Relaxed structures: RuRhAl2

In RuRhAl2, every Ru atom was replaced by Co, Cu or Ir. Each began in the structure of RuRhAl2, and the atoms and the lattice relaxed within its symmetry.

RuRhAl2 (P4/mmm), relaxed in PBEsol (Quantum ESPRESSO):
{"group": "P4/mmm", "cell": {"a": 4.194, "c": 2.983}, "sites": [["Al", "2f", 0, 0.5, 0], ["Rh", "1b", 0, 0, 0.5], ["Ru", "1d", 0.5, 0.5, 0.5]]}

CoRhAl2 (P4/mmm), relaxed in PBEsol (Quantum ESPRESSO):
{"group": "P4/mmm", "cell": {"a": 4.103, "c": 2.918}, "sites": [["Al", "2f", 0, 0.5, 0], ["Co", "1d", 0.5, 0.5, 0.5], ["Rh", "1b", 0, 0, 0.5]]}

CoRhAl2 (P4/mmm), relaxed in LDA (SIESTA):
{"group": "P4/mmm", "cell": {"a": 4.069, "c": 2.898}, "sites": [["Al", "2f", 0, 0.5, 0], ["Co", "1d", 0.5, 0.5, 0.5], ["Rh", "1b", 0, 0, 0.5]]}

CuRhAl2 (P4/mmm), relaxed in PBEsol (Quantum ESPRESSO):
{"group": "P4/mmm", "cell": {"a": 4.207, "c": 2.953}, "sites": [["Al", "2f", 0, 0.5, 0], ["Cu", "1d", 0.5, 0.5, 0.5], ["Rh", "1b", 0, 0, 0.5]]}

IrRhAl2 (P4/mmm), relaxed in PBEsol (Quantum ESPRESSO):
{"group": "P4/mmm", "cell": {"a": 4.221, "c": 2.975}, "sites": [["Al", "2f", 0, 0.5, 0], ["Ir", "1d", 0.5, 0.5, 0.5], ["Rh", "1b", 0, 0, 0.5]]}

IrRhAl2 (P4/mmm), relaxed in r2SCAN (GPAW):
{"group": "P4/mmm", "cell": {"a": 4.24, "c": 2.989}, "sites": [["Al", "2f", 0, 0.5, 0], ["Ir", "1d", 0.5, 0.5, 0.5], ["Rh", "1b", 0, 0, 0.5]]}

IrRhAl2 (P4/mmm), relaxed in LDA (SIESTA):
{"group": "P4/mmm", "cell": {"a": 4.195, "c": 2.955}, "sites": [["Al", "2f", 0, 0.5, 0], ["Ir", "1d", 0.5, 0.5, 0.5], ["Rh", "1b", 0, 0, 0.5]]}

CoRhAl2 (P4/mmm), held on the lattice of RuRhAl2, spin-polarized, relaxed in PBEsol (Quantum ESPRESSO):
{"group": "P4/mmm", "cell": {"a": 4.194, "c": 2.983}, "sites": [["Al", "2f", 0, 0.5, 0], ["Co", "1d", 0.5, 0.5, 0.5], ["Rh", "1b", 0, 0, 0.5]]}

CoRhAl2 (P4/mmm), held on the lattice of RuRhAl2, spin-polarized, relaxed in LDA (SIESTA):
{"group": "P4/mmm", "cell": {"a": 4.17, "c": 2.964}, "sites": [["Al", "2f", 0, 0.5, 0], ["Co", "1d", 0.5, 0.5, 0.5], ["Rh", "1b", 0, 0, 0.5]]}
